Relaxed structures: VCo3Al2

A uniaxial stress strained VCo3Al2 along [001]. Positive strain is tensile. The atoms and the rest of the lattice relaxed, so that the only stress is the imposed one.

VCo3Al2 (P4/mmm), spin-polarized, relaxed in PBEsol:
{"group": "P4/mmm", "cell": {"a": 2.821, "c": 8.621}, "sites": [["Al", "2g", 0, 0, 0.3354], ["Co", "1d", 0.5, 0.5, 0.5], ["Co", "2h", 0.5, 0.5, 0.1626], ["V", "1a", 0, 0, 0]]}

VCo3Al2 (P4/mmm), spin-polarized, relaxed in HISS (doubtful):
{"group": "P4/mmm", "cell": {"a": 2.896, "c": 8.759}, "sites": [["Al", "2g", 0, 0, 0.3369], ["Co", "1d", 0.5, 0.5, 0.5], ["Co", "2h", 0.5, 0.5, 0.1621], ["V", "1a", 0, 0, 0]]}

VCo3Al2 (P4/mmm), -2.4% uniaxial strain along [001], spin-polarized, relaxed in PBEsol:
{"group": "P4/mmm", "cell": {"a": 2.849, "c": 8.414}, "sites": [["Al", "2g", 0, 0, 0.3353], ["Co", "1d", 0.5, 0.5, 0.5], ["Co", "2h", 0.5, 0.5, 0.1613], ["V", "1a", 0, 0, 0]]}

VCo3Al2 (P4/mmm), -2.4% uniaxial strain along [001], spin-polarized, relaxed in r2SCAN:
{"group": "P4/mmm", "cell": {"a": 2.868, "c": 8.433}, "sites": [["Al", "2g", 0, 0, 0.336], ["Co", "1d", 0.5, 0.5, 0.5], ["Co", "2h", 0.5, 0.5, 0.1601], ["V", "1a", 0, 0, 0]]}

VCo3Al2 (P4/mmm), -2.4% uniaxial strain along [001], spin-polarized, relaxed in HSE06 (doubtful):
{"group": "P4/mmm", "cell": {"a": 2.883, "c": 8.567}, "sites": [["Al", "2g", 0, 0, 0.339], ["Co", "1d", 0.5, 0.5, 0.5], ["Co", "2h", 0.5, 0.5, 0.1602], ["V", "1a", 0, 0, 0]]}

VCo3Al2 (P4/mmm), -1.2% uniaxial strain along [001], spin-polarized, relaxed in PBEsol:
{"group": "P4/mmm", "cell": {"a": 2.835, "c": 8.518}, "sites": [["Al", "2g", 0, 0, 0.3354], ["Co", "1d", 0.5, 0.5, 0.5], ["Co", "2h", 0.5, 0.5, 0.162], ["V", "1a", 0, 0, 0]]}

VCo3Al2 (P4/mmm), -1.2% uniaxial strain along [001], spin-polarized, relaxed in r2SCAN:
{"group": "P4/mmm", "cell": {"a": 2.856, "c": 8.537}, "sites": [["Al", "2g", 0, 0, 0.3358], ["Co", "1d", 0.5, 0.5, 0.5], ["Co", "2h", 0.5, 0.5, 0.1606], ["V", "1a", 0, 0, 0]]}

VCo3Al2 (P4/mmm), -1.2% uniaxial strain along [001], spin-polarized, relaxed in HSE06 (doubtful):
{"group": "P4/mmm", "cell": {"a": 2.873, "c": 8.672}, "sites": [["Al", "2g", 0, 0, 0.3392], ["Co", "1d", 0.5, 0.5, 0.5], ["Co", "2h", 0.5, 0.5, 0.1604], ["V", "1a", 0, 0, 0]]}

VCo3Al2 (P4/mmm), +1.2% uniaxial strain along [001], spin-polarized, relaxed in PBEsol:
{"group": "P4/mmm", "cell": {"a": 2.808, "c": 8.725}, "sites": [["Al", "2g", 0, 0, 0.3354], ["Co", "1d", 0.5, 0.5, 0.5], ["Co", "2h", 0.5, 0.5, 0.1631], ["V", "1a", 0, 0, 0]]}

VCo3Al2 (P4/mmm), +1.2% uniaxial strain along [001], spin-polarized, relaxed in r2SCAN:
{"group": "P4/mmm", "cell": {"a": 2.826, "c": 8.744}, "sites": [["Al", "2g", 0, 0, 0.3348], ["Co", "1d", 0.5, 0.5, 0.5], ["Co", "2h", 0.5, 0.5, 0.1637], ["V", "1a", 0, 0, 0]]}

VCo3Al2 (P4/mmm), +1.2% uniaxial strain along [001], spin-polarized, relaxed in HSE06 (doubtful):
{"group": "P4/mmm", "cell": {"a": 2.849, "c": 8.883}, "sites": [["Al", "2g", 0, 0, 0.3398], ["Co", "1d", 0.5, 0.5, 0.5], ["Co", "2h", 0.5, 0.5, 0.1616], ["V", "1a", 0, 0, 0]]}

VCo3Al2 (P4/mmm), +1.2% uniaxial strain along [001], spin-polarized, relaxed in HISS (doubtful):
{"group": "P4/mmm", "cell": {"a": 2.894, "c": 8.788}, "sites": [["Al", "2g", 0, 0, 0.3366], ["Co", "1d", 0.5, 0.5, 0.5], ["Co", "2h", 0.5, 0.5, 0.1621], ["V", "1a", 0, 0, 0]]}

VCo3Al2 (P4/mmm), +2.4% uniaxial strain along [001], spin-polarized, relaxed in PBEsol:
{"group": "P4/mmm", "cell": {"a": 2.792, "c": 8.828}, "sites": [["Al", "2g", 0, 0, 0.3356], ["Co", "1d", 0.5, 0.5, 0.5], ["Co", "2h", 0.5, 0.5, 0.1643], ["V", "1a", 0, 0, 0]]}

VCo3Al2 (P4/mmm), +2.4% uniaxial strain along [001], spin-polarized, relaxed in r2SCAN:
{"group": "P4/mmm", "cell": {"a": 2.815, "c": 8.848}, "sites": [["Al", "2g", 0, 0, 0.335], ["Co", "1d", 0.5, 0.5, 0.5], ["Co", "2h", 0.5, 0.5, 0.164], ["V", "1a", 0, 0, 0]]}

VCo3Al2 (P4/mmm), +2.4% uniaxial strain along [001], spin-polarized, relaxed in HSE06 (doubtful):
{"group": "P4/mmm", "cell": {"a": 2.83, "c": 8.988}, "sites": [["Al", "2g", 0, 0, 0.3371], ["Co", "1d", 0.5, 0.5, 0.5], ["Co", "2h", 0.5, 0.5, 0.1636], ["V", "1a", 0, 0, 0]]}

VCo3Al2 (P4/mmm), +2.4% uniaxial strain along [001], spin-polarized, relaxed in HISS (doubtful):
{"group": "P4/mmm", "cell": {"a": 2.886, "c": 8.892}, "sites": [["Al", "2g", 0, 0, 0.3364], ["Co", "1d", 0.5, 0.5, 0.5], ["Co", "2h", 0.5, 0.5, 0.1621], ["V", "1a", 0, 0, 0]]}

VCo3Al2 (P4/mmm), +2.4% uniaxial strain along [001], other dimensions held, spin-polarized, relaxed in PBEsol:
{"group": "P4/mmm", "cell": {"a": 2.821, "c": 8.828}, "sites": [["Al", "2g", 0, 0, 0.3352], ["Co", "1d", 0.5, 0.5, 0.5], ["Co", "2h", 0.5, 0.5, 0.1622], ["V", "1a", 0, 0, 0]]}

VCo3Al2 (P4/mmm), +2.4% uniaxial strain along [001], other dimensions held, spin-polarized, relaxed in r2SCAN:
{"group": "P4/mmm", "cell": {"a": 2.841, "c": 8.848}, "sites": [["Al", "2g", 0, 0, 0.3347], ["Co", "1d", 0.5, 0.5, 0.5], ["Co", "2h", 0.5, 0.5, 0.163], ["V", "1a", 0, 0, 0]]}

VCo3Al2 (P4/mmm), +2.4% uniaxial strain along [001], other dimensions held, spin-polarized, relaxed in HSE06 (doubtful):
{"group": "P4/mmm", "cell": {"a": 2.847, "c": 8.988}, "sites": [["Al", "2g", 0, 0, 0.3403], ["Co", "1d", 0.5, 0.5, 0.5], ["Co", "2h", 0.5, 0.5, 0.1616], ["V", "1a", 0, 0, 0]]}

VCo3Al2 (P4/mmm), +2.4% uniaxial strain along [001], other dimensions held, spin-polarized, relaxed in HISS (doubtful):
{"group": "P4/mmm", "cell": {"a": 2.894, "c": 8.892}, "sites": [["Al", "2g", 0, 0, 0.3365], ["Co", "1d", 0.5, 0.5, 0.5], ["Co", "2h", 0.5, 0.5, 0.1619], ["V", "1a", 0, 0, 0]]}
